Computed properties of NbW2Mo4 (I4mm)

The starting structure is that of Mo (Im-3m), with 2/7 of the Mo replaced by W and 1/7 of the Mo replaced by Nb in one ordered arrangement.

r2SCAN: meta-GGA DFT (our DFT code), gave the structure
HSE06: hybrid DFT (our DFT code), at the r2SCAN geometry
PBEsol: plane-wave DFT (our DFT code), relaxed for itself
PET-OMAD-S: machine-learned potential, relaxed for itself

Computing times, on virtual CPUs of a shared AMD EPYC server
Method | k-points | One run
r2SCAN (our DFT code) | 12×12×12 | 2.9 min on 1 CPU
r2SCAN (VASP) | 12×12×12 | not given
PBEsol (our DFT code) | 12×12×12 | 76 s on 1 CPU
r2SCAN+SOC (our DFT code) | 12×12×12 | 3 min on 2 CPUs
HSE06 (our DFT code) | 11×11×11 | 61 s on 16 CPUs
PET-OMAD-S | n/a | under 1 s on 1 CPU
One run is the wall time to compute the 7-atom cell from scratch, at fixed geometry with those k-points, plus any analysis of its bands, orbitals and charges, which differs between methods.

HSE06 tends to make a metal's bands too wide and its moments too large, so a GGA is often nearer to measurement. The density of states is a broadened average over interpolated bands, and can be 20% or more from the value at the Fermi level itself.

{"space_group": "I4mm (No. 107)", "abc_angstrom": [3.172, 3.172, 22.287], "angles": [90, 90, 90], "sites": [["Nb", "2a", 0, 0, 0.1421], ["Mo", "2a", 0, 0, 0.9995], ["Mo", "2a", 0, 0, 0.4278], ["Mo", "2a", 0, 0, 0.2864], ["Mo", "2a", 0, 0, 0.5687], ["W", "2a", 0, 0, 0.8583], ["W", "2a", 0, 0, 0.7171]]}

Formation energy (eV/atom): r2SCAN gives −0.047, PBEsol gives −0.048, PET-OMAD-S gives −0.033
Volume per atom (Å³): r2SCAN gives 16.02, PBEsol gives 15.71, PET-OMAD-S gives 15.72
Bulk modulus (GPa): PBEsol gives 277, PET-OMAD-S gives 252
Density of states at E_F (states/eV per atom): r2SCAN gives 0.39, HSE06 gives 0.31, PBEsol gives 0.43
Shear modulus (GPa): PBEsol gives 127, PET-OMAD-S gives 94
Debye temperature from elasticity (K): PBEsol gives 419, PET-OMAD-S gives 363
Highest phonon at Γ (cm⁻¹): PBEsol gives 263, PET-OMAD-S gives 256

It has no band gap in r2SCAN, and the states at the Fermi level are mainly Mo d and W d. It has none in HSE06 either.

At 0 K, PBEsol finds no imaginary vibration at the zone centre.